Relaxed structures: MoN

One point defect at a time was put into MoN: N vacancy; Mo vacancy (site 2 of 2); H interstitial. The perfect cell has 32 atoms. Its lattice was held, and the atoms relaxed.

A neutral Mo vacancy (site 2 of 2) in MoN (P63/mmc), 32-atom cell, relaxed in PBE (VASP):
{"group": "P-3m1", "cell": {"a": 5.719, "c": 11.414}, "sites": [["Mo", "1a", 0, 0, 0], ["Mo", "2c", 0, 0, 0.2582], ["Mo", "3e", 0, 0.5, 0], ["Mo", "3f", 0, 0.5, 0.5], ["Mo", "6i", 0.005, 0.5025, 0.2518], ["N", "2d", "1/3", "2/3", 0.6269], ["N", "2d", "1/3", "2/3", 0.8691], ["N", "6i", 0.1664, 0.3328, 0.1308], ["N", "6i", 0.1681, 0.3362, 0.3712]]}

A neutral H interstitial in MoN (P63/mmc), 32-atom cell, relaxed in PBE (VASP):
{"group": "P3m1", "cell": {"a": 5.719, "c": 11.414}, "sites": [["H", "1a", 0, 0, 0.5448], ["Mo", "1b", "1/3", "2/3", 0.0014], ["Mo", "1b", "1/3", "2/3", 0.2514], ["Mo", "1b", "1/3", "2/3", 0.5016], ["Mo", "1b", "1/3", "2/3", 0.755], ["Mo", "3d", 0.3335, 0.1668, 0.2483], ["Mo", "3d", 0.3336, 0.1668, 0.7508], ["Mo", "3d", 0.3353, 0.1676, 0.0001], ["Mo", "3d", 0.3449, 0.1724, 0.4986], ["N", "1a", 0, 0, 0.127], ["N", "1a", 0, 0, 0.3631], ["N", "1c", "2/3", "1/3", 0.6289], ["N", "1c", "2/3", "1/3", 0.87], ["N", "3d", 0.0009, 0.5004, 0.1299], ["N", "3d", 0.1658, 0.3317, 0.8731], ["N", "3d", 0.1718, 0.3437, 0.6352], ["N", "3d", 0.5002, 0.0005, 0.3711]]}
